Relaxed structures: Cr2Al

Films of Cr2Al were cut with (100) or (110) faces. Each has the bulk's composition, and bare surfaces. The in-plane lattice was held at the bulk's, and all atoms relaxed.

The (100) surface of Cr2Al (I4/mmm), 8.9 Å film, relaxed in PBE (Quantum ESPRESSO) (doubtful):
18
Lattice="8.6373 0 0 0 2.9612 0 0 0 20.3901" pbc="T T F"
Al 4.319 1.481 6.295
Cr 1.746 1.481 6.658
Cr 6.892 1.481 6.658
Cr 2.787 0 7.883
Cr 5.85 0 7.883
Al 0 0 7.977
Cr 1.597 1.481 9.508
Al 4.319 1.481 9.486
Cr 7.04 1.481 9.508
Al 0 0 10.904
Cr 2.721 0 10.882
Cr 5.916 0 10.882
Al 4.319 1.481 12.413
Cr 1.532 1.481 12.507
Cr 7.105 1.481 12.507
Cr 2.573 0 13.732
Cr 6.064 0 13.732
Al 0 0 14.095

The (110) surface of Cr2Al (I4/mmm), 8.4 Å film, relaxed in PBE (Quantum ESPRESSO) (doubtful):
12
Lattice="4.1878 0 0 -2.0939 4.3186 0 0 0 19.2707" pbc="T T F"
Al 2.094 0 6.286
Cr 0 1.607 6.606
Cr 2.094 2.711 6.606
Cr 2.094 1.591 8.528
Cr 0 2.728 8.528
Al 0 0 8.625
Al 2.094 0 10.645
Cr 0 1.591 10.743
Cr 2.094 2.728 10.743
Cr 2.094 1.607 12.665
Cr 0 2.711 12.665
Al 0 0 12.985
